Relaxed structures: Sr2CaIr

One point defect at a time was put into Sr2CaIr: Ca vacancy; Ir vacancy; Xe interstitial. The perfect cell has 32 atoms. Its lattice was held, and the atoms relaxed.

Sr2CaIr (Pnma), relaxed in PBEsol:
{"group": "Pnma", "cell": {"a": 7.808, "b": 9.689, "c": 6.765}, "sites": [["Ca", "4c", 0.0517, 0.25, 0.6589], ["Ir", "4c", 0.1269, 0.75, 0.9762], ["Sr", "8d", 0.1661, 0.0682, 0.1691]]}

A neutral Ca vacancy in Sr2CaIr (Pnma), 32-atom cell, relaxed in r2SCAN:
31
Lattice="-7.9014 0 -6.9017 7.9014 0 -6.9017 0 -9.8598 -6.9017" pbc="T T T"
Sr -1.169 -4.526 -15.12
Ca 4.488 -7.395 -15.016
Ca -3.627 -7.395 -14.795
Ir 1.018 -2.612 -13.971
Ir -1.104 -7.395 -13.508
Sr 1.298 -9.141 -12.606
Sr 1.298 -5.649 -12.606
Sr -6.668 -9.143 -12.508
Sr -2.643 -9.161 -11.554
Sr 5.195 -9.159 -11.57
Sr -2.643 -5.629 -11.554
Sr 5.195 -5.631 -11.57
Ca -0.461 -2.516 -11.545
Ir -4.867 -7.395 -10.538
Ir 2.929 -7.395 -10.437
Ir 4.971 -2.548 -10.216
Ir -2.931 -2.382 -10.216
Ca 0.416 -7.395 -9.186
Sr -5.234 -4.323 -9.167
Sr 2.668 -0.607 -9.167
Sr 2.656 -4.215 -9.133
Sr -5.245 -0.715 -9.133
Sr -1.169 -0.404 -8.218
Sr -1.291 -4.085 -8.098
Sr 6.611 -0.845 -8.098
Ir 1.018 -2.317 -7.07
Ir -1.004 -7.395 -6.743
Ca -4.395 -2.457 -5.765
Ca 3.506 -2.473 -5.765
Sr 1.234 -5.646 -5.606
Ca -0.461 -2.413 -4.644

A neutral Ca vacancy in Sr2CaIr (Pnma), 32-atom cell, relaxed in PBEsol:
31
Lattice="-7.8082 0 -6.7647 7.8082 0 -6.7647 0 -9.6889 -6.7647" pbc="T T T"
Sr -1.163 -4.45 -14.803
Ca 4.372 -7.267 -14.698
Ca -3.607 -7.267 -14.432
Ir 1.003 -2.534 -13.712
Ir -1.063 -7.267 -13.202
Sr 1.308 -9 -12.371
Sr 1.308 -5.533 -12.371
Sr -6.594 -9.004 -12.287
Sr -2.593 -9.026 -11.301
Sr 5.149 -9.008 -11.319
Sr -2.593 -5.507 -11.301
Sr 5.149 -5.525 -11.319
Ca -0.425 -2.475 -11.274
Ir -4.808 -7.267 -10.397
Ir 2.9 -7.267 -10.229
Ir 4.908 -2.505 -9.989
Ir -2.9 -2.34 -9.989
Ca 0.363 -7.267 -9.069
Sr -5.187 -4.243 -9.012
Sr 2.613 -4.176 -8.966
Sr -5.195 -0.669 -8.966
Sr 2.622 -0.601 -9.012
Sr -1.163 -0.394 -8.038
Sr -1.295 -4.051 -7.913
Sr 6.513 -0.794 -7.913
Ir 1.003 -2.311 -6.947
Ir -1.013 -7.267 -6.624
Ca -4.309 -2.408 -5.69
Ca 3.499 -2.437 -5.69
Sr 1.215 -5.53 -5.523
Ca -0.425 -2.369 -4.51

A neutral Ir vacancy in Sr2CaIr (Pnma), 32-atom cell, relaxed in r2SCAN:
31
Lattice="-7.9014 0 -6.9017 7.9014 0 -6.9017 0 -9.8598 -6.9017" pbc="T T T"
Ca 0.382 -7.395 -16.076
Sr -1.291 -4.216 -14.993
Ca -3.481 -7.395 -14.929
Ca 4.404 -7.395 -14.821
Ir 0.996 -2.366 -13.951
Ir -1 -7.395 -13.62
Sr -6.668 -9.251 -12.729
Sr 1.334 -9.173 -12.622
Sr 1.334 -5.617 -12.622
Sr -2.578 -9.245 -11.56
Sr -2.578 -5.545 -11.56
Sr 5.278 -9.178 -11.532
Sr 5.278 -5.611 -11.532
Ca -0.412 -2.45 -11.467
Ir 2.959 -7.395 -10.484
Ir -2.943 -2.476 -10.224
Ir 4.958 -2.454 -10.224
Ca 0.393 -7.395 -9.266
Sr 2.665 -4.345 -9.186
Sr -5.236 -0.585 -9.186
Sr -5.283 -4.042 -9.087
Sr 2.619 -0.888 -9.087
Sr -1.354 -4.245 -8.113
Sr -1.291 -0.714 -8.091
Sr 6.547 -0.684 -8.113
Ir 0.996 -2.564 -7.049
Ir -1.006 -7.395 -6.753
Sr 1.233 -5.539 -5.827
Ca 3.502 -2.485 -5.749
Ca -4.399 -2.445 -5.749
Ca -0.412 -2.48 -4.565

A neutral Ir vacancy in Sr2CaIr (Pnma), 32-atom cell, relaxed in PBEsol:
31
Lattice="-7.8082 0 -6.7647 7.8082 0 -6.7647 0 -9.6889 -6.7647" pbc="T T T"
Ca 0.353 -7.267 -15.784
Sr -1.292 -4.157 -14.673
Ca -3.464 -7.267 -14.618
Ca 4.327 -7.267 -14.494
Ir 0.979 -2.335 -13.696
Ir -0.988 -7.267 -13.332
Sr -6.572 -9.1 -12.485
Sr 1.325 -9.031 -12.392
Sr 1.325 -5.502 -12.392
Sr -2.545 -9.094 -11.31
Sr 5.233 -9.037 -11.285
Sr 5.233 -5.497 -11.285
Sr -2.545 -5.439 -11.31
Ca -0.379 -2.413 -11.2
Ir 2.931 -7.267 -10.313
Ir -2.915 -2.44 -10.001
Ir 4.893 -2.404 -10.001
Ca 0.372 -7.267 -9.118
Sr 2.624 -4.272 -9.023
Sr -5.184 -0.573 -9.023
Sr -5.233 -4.003 -8.93
Sr 2.575 -0.841 -8.93
Sr -1.347 -4.191 -7.93
Sr -1.292 -0.687 -7.908
Sr 6.461 -0.654 -7.93
Ir 0.979 -2.51 -6.931
Ir -0.988 -7.267 -6.603
Sr 1.236 -5.433 -5.721
Ca -4.32 -2.406 -5.674
Ca 3.488 -2.439 -5.674
Ca -0.379 -2.431 -4.435

A neutral Xe interstitial in Sr2CaIr (Pnma), 32-atom cell, relaxed in r2SCAN:
33
Lattice="-7.9014 0 -6.9017 7.9014 0 -6.9017 0 -9.8598 -6.9017" pbc="T T T"
Ca 0.54 -7.635 -15.923
Ca 4.405 -7.457 -14.977
Ca -3.399 -7.4 -15.009
Sr -1.553 -4.125 -14.626
Ir 0.987 -2.477 -13.877
Ir -0.999 -7.367 -13.563
Sr -6.65 -9.182 -12.577
Sr 1.363 -9.117 -12.603
Sr 1.248 -5.573 -12.602
Sr 5.054 -5.684 -11.758
Sr 5.275 -9.22 -11.56
Sr -2.709 -9.118 -11.556
Sr -2.691 -5.612 -11.45
Ca -0.382 -2.436 -11.374
Ir -4.965 -7.448 -10.481
Ir 2.946 -7.405 -10.484
Xe -7.896 -4.924 -10.35
Ir -2.941 -2.453 -10.221
Ir 4.968 -2.41 -10.222
Ca 0.387 -7.423 -9.33
Sr 2.695 -4.246 -9.252
Sr 2.712 -0.739 -9.148
Sr -5.27 -0.639 -9.145
Sr -5.046 -4.174 -8.942
Sr -1.243 -4.286 -8.101
Sr -1.359 -0.741 -8.102
Sr 6.654 -0.677 -8.127
Ir 1.003 -2.489 -7.141
Ir -0.983 -7.381 -6.826
Sr 1.557 -5.735 -6.075
Ca 3.403 -2.458 -5.694
Ca -4.402 -2.401 -5.725
Ca -0.538 -2.221 -4.783
